Relaxed structures: CaMg6Y

In CaMg6Y, one Mg atom in 24 (site 1 of 2) was replaced by Li or Zn. All runs used one cell of 32 atoms, in which the atoms and the lattice relaxed.

CaMg6Y (P4/mmm), relaxed in r2SCAN (VASP):
{"group": "P4/mmm", "cell": {"a": 6.703, "c": 4.649}, "sites": [["Ca", "1a", 0, 0, 0], ["Mg", "2f", 0, 0.5, 0], ["Mg", "4k", 0.2564, 0.2564, 0.5], ["Y", "1c", 0.5, 0.5, 0]]}

CaMg6Y (P4/mmm), relaxed in PBEsol (VASP):
{"group": "P4/mmm", "cell": {"a": 6.664, "c": 4.61}, "sites": [["Ca", "1a", 0, 0, 0], ["Mg", "2f", 0, 0.5, 0], ["Mg", "4k", 0.2565, 0.2565, 0.5], ["Y", "1c", 0.5, 0.5, 0]]}

Li substituting for Mg (site 1 of 2) in CaMg6Y (P4/mmm), 1 in 24, relaxed in r2SCAN (VASP):
{"group": "Fmmm", "cell": {"a": 13.392, "b": 13.426, "c": 18.588}, "sites": [["Ca", "8d", 0.25, 0, 0.25], ["Ca", "8g", 0.2487, 0, 0], ["Li", "4a", 0, 0, 0], ["Mg", "4b", 0, 0, 0.5], ["Mg", "8e", 0.25, 0.25, 0], ["Mg", "8f", 0.25, 0.25, 0.25], ["Mg", "8i", 0, 0, 0.2493], ["Mg", "32p", 0.1218, 0.1286, 0.1251], ["Mg", "32p", 0.1218, 0.1277, 0.3749], ["Y", "8c", 0, 0.25, 0.25], ["Y", "8h", 0, 0.2488, 0.5]]}

Li substituting for Mg (site 1 of 2) in CaMg6Y (P4/mmm), 1 in 24, relaxed in PBEsol (VASP):
{"group": "Fmmm", "cell": {"a": 13.316, "b": 13.344, "c": 18.424}, "sites": [["Ca", "8d", 0.25, 0, 0.25], ["Ca", "8g", 0.2489, 0, 0], ["Li", "4a", 0, 0, 0], ["Mg", "4b", 0, 0, 0.5], ["Mg", "8e", 0.25, 0.25, 0], ["Mg", "8f", 0.25, 0.25, 0.25], ["Mg", "8i", 0, 0, 0.2496], ["Mg", "32p", 0.1213, 0.128, 0.1249], ["Mg", "32p", 0.1221, 0.1281, 0.3749], ["Y", "8c", 0, 0.25, 0.25], ["Y", "8h", 0, 0.2487, 0.5]]}

Zn substituting for Mg (site 1 of 2) in CaMg6Y (P4/mmm), 1 in 24, relaxed in r2SCAN (VASP):
{"group": "Fmmm", "cell": {"a": 13.197, "b": 13.228, "c": 18.878}, "sites": [["Ca", "8c", 0, 0.25, 0.25], ["Ca", "8h", 0, 0.2417, 0], ["Mg", "4b", 0, 0, 0.5], ["Mg", "8e", 0.25, 0.25, 0], ["Mg", "8f", 0.25, 0.25, 0.25], ["Mg", "8i", 0, 0, 0.253], ["Mg", "32p", 0.1249, 0.12, 0.1256], ["Mg", "32p", 0.1291, 0.1229, 0.3766], ["Y", "8d", 0.25, 0, 0.25], ["Y", "8g", 0.2417, 0, 0], ["Zn", "4a", 0, 0, 0]]}

Zn substituting for Mg (site 1 of 2) in CaMg6Y (P4/mmm), 1 in 24, relaxed in PBEsol (VASP):
{"group": "Fmmm", "cell": {"a": 13.119, "b": 13.152, "c": 18.712}, "sites": [["Ca", "8c", 0, 0.25, 0.25], ["Ca", "8h", 0, 0.2416, 0], ["Mg", "4b", 0, 0, 0.5], ["Mg", "8e", 0.25, 0.25, 0], ["Mg", "8f", 0.25, 0.25, 0.25], ["Mg", "8i", 0, 0, 0.253], ["Mg", "32p", 0.1247, 0.1198, 0.1254], ["Mg", "32p", 0.1292, 0.1227, 0.3766], ["Y", "8d", 0.25, 0, 0.25], ["Y", "8g", 0.2414, 0, 0], ["Zn", "4a", 0, 0, 0]]}
